Crystal record: BaMn2NAs (I4mm)

BaMn2NAs was modelled from BaMn2PAs (I4mm) by replacing P by N.

How was it computed?
We optimised the atoms and lattice with plane-wave PBEsol in our DFT code, keeping the symmetry. We then ran the hybrid HSE06 (VASP) on the result. For comparison we relaxed it with the machine-learned potential SevenNet-0.

Computing times, on virtual CPUs of a shared AMD EPYC server
Method | k-points | One run
PBEsol (our DFT code) | 9×9×9 | 62 s on 1 CPU
r2SCAN (our DFT code) | 9×9×9 | 58 s on 1 CPU
v2-sregTM (VASP) | 9×9×9 | not given
M06-SX (VASP) | 5×5×5 | not given
HSE06 (our DFT code) | 7×7×7 | 47 s on 8 CPUs
HSE06 (VASP) | 8×8×8 | not given
SevenNet-0 | n/a | under 1 s on 1 CPU
PBEsol+DMFT (w2dynamics) | 12×12×12 | not given
One run is the wall time to compute the 5-atom cell from scratch, at fixed geometry with those k-points, plus any analysis of its bands, orbitals and charges, which differs between methods. HSE06 (VASP) takes its exact exchange from every second k-point along each axis. DMFT's k-points and times are for primitive cells, which can have fewer atoms, and one run covers its bands and all the iterations of its loop.

The formation energy's elemental references include antiferromagnetic fcc Mn. HSE06 tends to make a metal's bands too wide and its moments too large, so a GGA is often nearer to measurement. Bulk BaMn2NAs was computed with parallel spins. At its relaxed geometry under PBEsol, the lower of two antiparallel starts ends within 15 meV per magnetic atom, so the true order is left open.

Where are the atoms?
The crystal is tetragonal (I4mm). Its primitive cell in JSON:
{"lattice_angstrom": [[0.0, -3.5944, 0.0], [-3.5944, 0.0, 0.0], [1.7972, -1.7972, -6.2498]], "species": ["N", "Mn", "Mn", "As", "Ba"], "fractional": [[0.6699, 0.3301, 0.6603], [0.7252, 0.7748, 0.5495], [0.2252, 0.2748, 0.5495], [0.3469, 0.6531, 0.3062], [0.0054, 0.9946, 0.9893]]}

What is known of its stability?
At 0 K, PBEsol finds no imaginary vibration at the zone centre, though the hybrid HSE06 in our DFT code finds it unstable against strain.

What does the calculation predict?
Method | Formation energy (eV/atom) | Spin moment per atom (μB) | Volume per atom (Å³) | Bulk modulus (GPa)
PBEsol | −0.569 | 0.53 | 16.15 | 99
HSE06 | n/a | 0.98 | n/a | n/a
SevenNet-0 | −0.516 | n/a | 17.07 | 78

It has no band gap in PBEsol, and the states at the Fermi level are mainly Mn d. It has none in HSE06 either. The hybrid HSE06 in our DFT code disagrees on the spin moment per atom, giving 2.00 μB. The hybrid M06-SX in the program VASP disagrees on the spin moment per atom, giving 1.55 μB. Dynamical mean-field theory (PBEsol+DMFT in w2dynamics; U = 6.8 eV and J = 0.76 eV on Mn d; a static U of 2 eV on As p and 6 eV on N p) describes the paramagnet at 600 K. Such results depend on U and J, and some true Mott insulators stay metals. The paramagnet is a metal whose quasiparticles are damped, so its mass enhancement is rough. It has a mass enhancement of 3.7 and unscreened d moments of up to 1.6 μB.